Relaxed structures: HfSn2PtS8

One point defect at a time was put into HfSn2PtS8: Sn-on-S antisite (site 7 of 8); Sn vacancy (site 1 of 2). The perfect cell has 36 atoms. Its lattice was held, and the atoms relaxed.

A neutral Sn-on-S antisite (site 7 of 8) in HfSn2PtS8 (P3m1), 36-atom cell, relaxed in r2SCAN+rVV10:
36
Lattice="0 -6.271 0 -5.4309 3.1355 0 0 0 -23.2483" pbc="T T T"
S -1.848 -3.115 -23.13
S -3.659 0.021 -23.13
S -0.039 0.021 -23.129
Sn -3.66 -2.068 -21.657
Sn -0.04 -2.068 -21.657
Sn -1.85 1.068 -21.656
S -0.042 -4.156 -20.179
S -1.854 -1.022 -20.179
S -3.662 2.114 -20.179
S -1.912 -3.084 -17.264
S -3.716 0.061 -17.264
S -0.1 0.057 -17.296
Pt -0.097 -4.126 -16.08
Pt -1.907 -0.99 -16.08
Pt -3.725 2.15 -16.07
S -3.723 -2.031 -14.866
S -0.103 -2.032 -14.866
S -1.894 1.093 -14.905
Sn -0.326 0.187 -12.641
S -1.36 -3.709 -11.853
S -2.9 -0.104 -11.853
Sn -3.603 -2.174 -10.385
Sn -5.351 1.071 -10.385
Sn -1.84 1.062 -9.804
S -1.77 -1.218 -8.773
S -5.262 -0.995 -8.773
S -3.62 2.089 -8.587
S -1.793 -3.147 -5.705
S -3.603 -0.011 -5.705
S -5.417 3.127 -5.712
Hf -5.416 -1.053 -4.27
Hf -1.796 -1.055 -4.27
Hf -3.605 2.08 -4.267
S -3.606 -2.101 -2.828
S -5.415 1.037 -2.828
S -1.794 1.035 -2.828

A neutral Sn-on-S antisite (site 7 of 8) in HfSn2PtS8 (P3m1), 36-atom cell, relaxed in rVV10:
36
Lattice="0 -6.3844 0 -5.529 3.1922 0 0 0 -22.9682" pbc="T T T"
S -1.882 -3.171 -22.908
S -3.725 0.022 -22.908
S -0.039 0.022 -22.907
Sn -3.727 -2.105 -21.41
Sn -0.041 -2.105 -21.41
Sn -1.885 1.087 -21.41
S -0.045 -4.23 -19.906
S -1.889 -1.04 -19.906
S -3.73 2.153 -19.907
S -1.955 -3.136 -17.154
S -3.792 0.068 -17.154
S -0.107 0.061 -17.184
Pt -0.105 -4.195 -15.954
Pt -1.949 -1.004 -15.954
Pt -3.803 2.195 -15.938
S -1.934 1.116 -14.766
S -3.797 -2.061 -14.714
S -0.114 -2.066 -14.714
Sn -0.382 0.22 -12.525
S -1.384 -3.776 -11.718
S -2.952 -0.107 -11.718
Sn -3.644 -2.235 -10.205
Sn -5.416 1.08 -10.205
Sn -1.858 1.072 -9.593
S -1.783 -1.246 -8.567
S -5.342 -1.026 -8.567
S -3.663 2.114 -8.357
S -1.824 -3.204 -5.627
S -3.667 -0.012 -5.627
S -5.515 3.183 -5.638
Hf -5.514 -1.072 -4.195
Hf -1.83 -1.074 -4.195
Hf -3.671 2.119 -4.189
S -1.825 1.053 -2.75
S -3.672 -2.14 -2.75
S -5.512 1.056 -2.75

A neutral Sn vacancy (site 1 of 2) in HfSn2PtS8 (P3m1), 36-atom cell, relaxed in r2SCAN+rVV10:
35
Lattice="0 -6.271 0 -5.4309 3.1355 0 0 0 -23.2483" pbc="T T T"
S -0.569 -4.133 -22.574
S -4.059 1.881 -22.586
Sn -0.809 -0.251 -22.265
Sn -3.226 -1.68 -20.929
S -3.465 -4.067 -20.618
S -5.406 -0.674 -20.606
S -1.36 -0.594 -19.92
S -0.001 -5.956 -17.225
S -1.841 -2.844 -17.243
S -3.653 0.301 -17.245
Pt -1.832 -0.743 -16.054
Pt -3.642 -3.878 -16.032
Pt -0.02 -3.878 -16.033
S -3.639 -1.785 -14.852
S -1.832 -4.937 -14.848
S -0.033 -1.782 -14.847
S -0.229 -6.092 -11.842
S -2.04 -2.957 -11.843
S -3.851 0.179 -11.843
Sn -2.042 -5.049 -10.363
Sn -3.853 -1.913 -10.362
Sn -0.232 -1.913 -10.363
S -3.857 -4.008 -8.883
S -0.237 -4.007 -8.883
S -2.047 -0.872 -8.884
S -2.224 -3.206 -5.708
S -4.033 -0.072 -5.708
S -0.42 -0.075 -5.711
Hf -0.417 -4.255 -4.267
Hf -2.226 -1.119 -4.263
Hf -4.038 2.016 -4.267
S -4.049 -2.171 -2.839
S -0.414 -2.163 -2.814
S -2.224 0.974 -2.814
S -2.675 -1.335 -0.026

A neutral Sn vacancy (site 1 of 2) in HfSn2PtS8 (P3m1), 36-atom cell, relaxed in rVV10:
35
Lattice="0 -6.3844 0 -5.529 3.1922 0 0 0 -22.9682" pbc="T T T"
S -0.551 -4.188 -22.322
S -4.107 1.923 -22.348
Sn -0.832 -0.258 -22.07
Sn -3.262 -1.712 -20.599
S -3.542 -4.166 -20.35
S -5.514 -0.696 -20.326
S -1.331 -0.585 -19.658
S -1.87 -2.885 -17.051
S -3.713 0.314 -17.053
S -5.523 -2.861 -17.027
Pt -3.701 -3.938 -15.816
Pt -0.014 -3.938 -15.818
Pt -1.859 -0.746 -15.836
S -1.859 -5.016 -14.613
S -3.701 -1.809 -14.618
S -0.028 -1.806 -14.613
S -0.234 -6.197 -11.759
S -2.078 -3.006 -11.761
S -3.921 0.186 -11.761
Sn -2.081 -5.137 -10.249
Sn -3.925 -1.945 -10.247
Sn -0.238 -1.945 -10.249
S -3.93 -4.08 -8.74
S -0.245 -4.078 -8.74
S -2.087 -0.887 -8.742
S -2.273 -3.275 -5.671
S -4.116 -0.083 -5.671
S -0.437 -0.087 -5.675
Hf -0.434 -4.343 -4.226
Hf -2.276 -1.15 -4.229
Hf -4.121 2.042 -4.226
S -4.134 -2.223 -2.797
S -0.431 -2.212 -2.766
S -2.273 0.98 -2.766
S -2.763 -1.384 -0.042
